Monoclinic In4Te2SeS from first principles

The starting structure is that of InSe (R3m), with 1/2 of the Se replaced by Te and 1/4 of the Se replaced by S in one ordered arrangement.

Method
PBE+D3(BJ): plane-wave DFT (GPAW), gave the structure
HSE06@PBE: hybrid DFT (GPAW), at the PBE+D3(BJ) geometry
PET-MAD-S 1.6+D3(BJ): machine-learned potential, relaxed for itself

Computing times, on virtual CPUs of a shared server
Method | k-points | One run
PBE+D3(BJ) (GPAW) | 4×6×3 | 2.4 min on 2 CPUs
HSE06@PBE (GPAW) | 2×4×2 | 2.6 min on 2 CPUs
PET-MAD-S 1.6+D3(BJ) | n/a | under 1 s on 1 CPU
One run is the wall time to compute the 8-atom cell from scratch, at fixed geometry with those k-points, plus any analysis of its bands, orbitals and charges, which differs between methods.

Spin-orbit coupling is left out of the properties listed below, though the crystal holds Te. The formation energy's elemental references include the S8 molecule.

Structure
The crystal is monoclinic (Pm). Its primitive cell in extended XYZ format, in Å:
8
Lattice="7.1521 0 0.005 0 4.1329 0 -2.3784 0 8.3775" pbc="T T T"
S 4.768 0 3.959
Se 1.193 2.066 4.097
In -0.035 0 2.885
In -0.006 0 0.108
In 3.614 2.066 2.892
In 3.583 2.066 0.106
Te 2.393 0 6.995
Te -1.187 2.066 7.006

Properties
Property | Method and value
Band gap (eV) | PBE+D3(BJ) gives 0.17, HSE06@PBE gives 0.40
Formation energy (eV/atom) | PBE+D3(BJ) gives −0.384, PET-MAD-S 1.6+D3(BJ) gives −0.557
Volume per atom (Å³) | PBE+D3(BJ) gives 30.96, PET-MAD-S 1.6+D3(BJ) gives 31.18
Bulk modulus (GPa) | PET-MAD-S 1.6+D3(BJ) gives 28
Highest TO phonon at Γ (cm⁻¹) | PET-MAD-S 1.6+D3(BJ) gives 259

The PBE+D3(BJ) gap is so narrow that the bands may be crossed or inverted.

Stability
At 0 K, PBE+D3(BJ) in the program VASP finds no imaginary vibration at the zone centre.